Relaxed structures: Pb2InNbO6

In Pb2InNbO6, every In atom was replaced by Al or Ga. Each began in the structure of Pb2InNbO6, and the atoms and the lattice relaxed within its symmetry.

Pb2GaNbO6 (P4/mmm), held on the lattice of Pb2InNbO6, relaxed in PBE (VASP):
{"group": "P4/mmm", "cell": {"a": 4.132, "c": 8.339}, "sites": [["Ga", "1a", 0, 0, 0], ["Nb", "1b", 0, 0, 0.5], ["O", "2e", 0, 0.5, 0.5], ["O", "2f", 0, 0.5, 0], ["O", "2g", 0, 0, 0.2584], ["Pb", "2h", 0.5, 0.5, 0.2162]]}
